Monoclinic Na2AuBi3ZrS8 from first principles

Na2AuBi3ZrS8 was modelled from Ag3Bi3ZrS8 (R-3m) by replacing 66.7% of the Ag by Na in an ordered pattern, then replacing Ag by Au.

The geometry is from HSE06 (VASP, 520 eV cutoff) under symmetry constraints. Values from r2SCAN (VASP) and the machine-learned potential PET-OMat-S follow a separate relaxation.

Computing times, on virtual CPUs of a shared Intel Xeon server
Method | k-points | One run
HSE06 (VASP) | 2×2×2 | 11 min on 16 CPUs
r2SCAN (VASP) | 4×4×4 | 6.5 min on 16 CPUs
HLE17 (VASP) | 4×4×4 | 29 min on 4 CPUs
PET-OMat-S | n/a | under 1 s on 1 CPU
One run is the wall time to compute the 15-atom cell from scratch, at fixed geometry with those k-points, plus any analysis of its bands, orbitals and charges, which differs between methods. Semilocal runs correct the energies, forces and stresses of HSE06 (VASP) for a coarse k-mesh, and a single run's time leaves them out.

Spin-orbit coupling is left out of the properties listed below, though the crystal holds Bi. The formation energy's elemental references include the S8 molecule. The HSE06 k-mesh is coarse, which can put its gap about 0.05 eV off.

Band gap (eV): HSE06 gives 1.15, r2SCAN gives 0.52
Formation energy (eV/atom): HSE06 gives −0.764, r2SCAN gives −0.850, PET-OMat-S gives −0.722
Volume per atom (Å³): HSE06 gives 24.68, r2SCAN gives 24.47, PET-OMat-S gives 25.39
Bulk modulus (GPa): PET-OMat-S gives 30
Harmonic-mean electron mass (m_e): r2SCAN gives 0.255
Harmonic-mean hole mass (m_e): r2SCAN gives 0.35

In HSE06 the gap is indirect; the valence edge is mainly S p and Au d; the conduction edge is mainly Bi p and Au s. PBEsol in the program GPAW disagrees on the band gap, giving 0.05 eV.

At 0 K, PET-OMat-S finds no imaginary vibration at the zone centre.

data_Na2AuBi3ZrS8
_symmetry_space_group_name_H-M 'C2/m'
_symmetry_Int_Tables_number 12
_cell_length_a 13.714
_cell_length_b 7.955
_cell_length_c 8.619
_cell_angle_alpha 90
_cell_angle_beta 128.05
_cell_angle_gamma 90
loop_
_atom_site_label
_atom_site_fract_x
_atom_site_fract_y
_atom_site_fract_z
S1 0.2268 0 0.7427
S2 0.0027 0.2348 0.2109
S3 0.2384 0 0.219
Zr1 0 0 0
Na1 0.25 0.25 0.5
Au1 0 0 0.5
Bi1 0.25 0.25 0
Bi2 0 0.5 0